Relaxed structures: Zr2Co3Al

In Zr2Co3Al, a fraction x of the Zr atoms was replaced by Y. Every composition used one cell of 12 atoms with 4 of these sites, and the atoms and the lattice relaxed.

Zr2Co3Al (R-3m), relaxed in vdW-DF-cx (VASP):
{"group": "R-3m", "cell": {"a": 5.019, "c": 11.541}, "sites": [["Al", "3a", 0, 0, 0], ["Co", "9d", 0, 0.5, 0.5], ["Zr", "6c", 0, 0, 0.3761]]}

Zr2Co3Al (R-3m), relaxed in vdW-DF3-opt1 (Quantum ESPRESSO):
{"group": "R-3m", "cell": {"a": 5.016, "c": 11.529}, "sites": [["Al", "3a", 0, 0, 0], ["Co", "9d", 0, 0.5, 0.5], ["Zr", "6c", 0, 0, 0.3762]]}

Zr2Co3Al (R-3m), relaxed in r2SCAN+rVV10 (our DFT code):
{"group": "R-3m", "cell": {"a": 5.028, "c": 11.552}, "sites": [["Al", "3a", 0, 0, 0], ["Co", "9d", 0, 0.5, 0.5], ["Zr", "6c", 0, 0, 0.3762]]}

YZr3Co6Al2 (R3m), relaxed in PBEsol (our DFT code):
{"group": "R3m", "cell": {"a": 5.059, "c": 23.159}, "sites": [["Al", "3a", 0, 0, 0.0003], ["Al", "3a", 0, 0, 0.5007], ["Co", "9b", 0.001, 0.5005, 0.2516], ["Co", "9b", 0.1683, 0.3366, 0.0818], ["Y", "3a", 0, 0, 0.811], ["Zr", "3a", 0, 0, 0.1895], ["Zr", "3a", 0, 0, 0.3123], ["Zr", "3a", 0, 0, 0.6861]]}

YZr3Co6Al2 (R3m), relaxed in vdW-DF3-opt1 (Quantum ESPRESSO):
{"group": "R3m", "cell": {"a": 5.073, "c": 23.091}, "sites": [["Al", "3a", 0, 0, 0.499], ["Al", "3a", 0, 0, 0.9994], ["Co", "9b", 0.0043, 0.5021, 0.2514], ["Co", "9b", 0.167, 0.334, 0.0816], ["Y", "3a", 0, 0, 0.1888], ["Zr", "3a", 0, 0, 0.3142], ["Zr", "3a", 0, 0, 0.6879], ["Zr", "3a", 0, 0, 0.8113]]}

YZr3Co6Al2 (R3m), relaxed in r2SCAN+rVV10 (our DFT code):
{"group": "R3m", "cell": {"a": 5.09, "c": 23.115}, "sites": [["Al", "3a", 0, 0, 0.4987], ["Al", "3a", 0, 0, 0.9992], ["Co", "9b", 0.0057, 0.5029, 0.2515], ["Co", "9b", 0.167, 0.334, 0.0814], ["Y", "3a", 0, 0, 0.1884], ["Zr", "3a", 0, 0, 0.3138], ["Zr", "3a", 0, 0, 0.6888], ["Zr", "3a", 0, 0, 0.8124]]}

YZrCo3Al (R3m), relaxed in r2SCAN (our DFT code) (doubtful: two programs disagree under PBEsol):
{"group": "R3m", "cell": {"a": 5.202, "c": 11.511}, "sites": [["Al", "3a", 0, 0, 0.9908], ["Co", "9b", 0.1722, 0.3443, 0.8303], ["Y", "3a", 0, 0, 0.381], ["Zr", "3a", 0, 0, 0.6372]]}

YZrCo3Al (R3m), relaxed in PBEsol (our DFT code) (doubtful: two programs disagree under PBEsol):
{"group": "R3m", "cell": {"a": 5.133, "c": 11.538}, "sites": [["Al", "3a", 0, 0, 0.0054], ["Co", "9b", 0.0066, 0.5033, 0.5015], ["Y", "3a", 0, 0, 0.6208], ["Zr", "3a", 0, 0, 0.3692]]}

YZrCo3Al (R3m), relaxed in vdW-DF-cx (VASP):
{"group": "R3m", "cell": {"a": 5.158, "c": 11.495}, "sites": [["Al", "3a", 0, 0, 0.0059], ["Co", "9b", 0.0067, 0.5034, 0.5019], ["Y", "3a", 0, 0, 0.6211], ["Zr", "3a", 0, 0, 0.3673]]}

YZrCo3Al (R3m), relaxed in vdW-DF3-opt1 (Quantum ESPRESSO):
{"group": "R3m", "cell": {"a": 5.155, "c": 11.487}, "sites": [["Al", "3a", 0, 0, 0.0069], ["Co", "9b", 0.0083, 0.5041, 0.5021], ["Y", "3a", 0, 0, 0.6203], ["Zr", "3a", 0, 0, 0.3663]]}

YZrCo3Al (R3m), relaxed in r2SCAN+rVV10 (our DFT code):
{"group": "R3m", "cell": {"a": 5.179, "c": 11.492}, "sites": [["Al", "3a", 0, 0, 0.0082], ["Co", "9b", 0.0098, 0.5049, 0.5026], ["Y", "3a", 0, 0, 0.6195], ["Zr", "3a", 0, 0, 0.3646]]}

YZrCo3Al (R3m), relaxed in HSE06 (our DFT code):
{"group": "R3m", "cell": {"a": 5.308, "c": 11.062}, "sites": [["Al", "3a", 0, 0, 0.9915], ["Co", "9b", 0.1686, 0.3373, 0.8275], ["Y", "3a", 0, 0, 0.3779], ["Zr", "3a", 0, 0, 0.6481]]}

Y3ZrCo6Al2 (R3m), relaxed in PBEsol (our DFT code):
{"group": "R3m", "cell": {"a": 5.193, "c": 23.132}, "sites": [["Al", "3a", 0, 0, 0.0027], ["Al", "3a", 0, 0, 0.5023], ["Co", "9b", 0.1672, 0.3344, 0.586], ["Co", "9b", 0.1731, 0.3462, 0.0819], ["Y", "3a", 0, 0, 0.1846], ["Y", "3a", 0, 0, 0.3115], ["Y", "3a", 0, 0, 0.8109], ["Zr", "3a", 0, 0, 0.6843]]}

Y3ZrCo6Al2 (R3m), relaxed in vdW-DF3-opt1 (Quantum ESPRESSO):
{"group": "R3m", "cell": {"a": 5.21, "c": 23.052}, "sites": [["Al", "3a", 0, 0, 0.497], ["Al", "3a", 0, 0, 0.9966], ["Co", "9b", 0.0036, 0.5018, 0.7472], ["Co", "9b", 0.0144, 0.5072, 0.2512], ["Y", "3a", 0, 0, 0.1896], ["Y", "3a", 0, 0, 0.6884], ["Y", "3a", 0, 0, 0.816], ["Zr", "3a", 0, 0, 0.3172]]}

Y3ZrCo6Al2 (R3m), relaxed in r2SCAN+rVV10 (our DFT code):
{"group": "R3m", "cell": {"a": 5.234, "c": 23.089}, "sites": [["Al", "3a", 0, 0, 0.004], ["Al", "3a", 0, 0, 0.5036], ["Co", "9b", 0.1692, 0.3385, 0.5863], ["Co", "9b", 0.1749, 0.3498, 0.0821], ["Y", "3a", 0, 0, 0.1833], ["Y", "3a", 0, 0, 0.3112], ["Y", "3a", 0, 0, 0.8103], ["Zr", "3a", 0, 0, 0.6823]]}

Y2Co3Al (R-3m), relaxed in vdW-DF3-opt1 (Quantum ESPRESSO):
{"group": "R-3m", "cell": {"a": 5.264, "c": 11.551}, "sites": [["Al", "3a", 0, 0, 0], ["Co", "9d", 0, 0.5, 0.5], ["Y", "6c", 0, 0, 0.3719]]}

Y2Co3Al (R-3m), relaxed in r2SCAN+rVV10 (our DFT code):
{"group": "R-3m", "cell": {"a": 5.294, "c": 11.55}, "sites": [["Al", "3a", 0, 0, 0], ["Co", "9d", 0, 0.5, 0.5], ["Y", "6c", 0, 0, 0.3714]]}

Y2Co3Al (R-3m), relaxed in vdW-DF-cx (SIESTA):
{"group": "R-3m", "cell": {"a": 5.248, "c": 11.71}, "sites": [["Al", "3a", 0, 0, 0], ["Co", "9d", 0, 0.5, 0.5], ["Y", "6c", 0, 0, 0.3732]]}
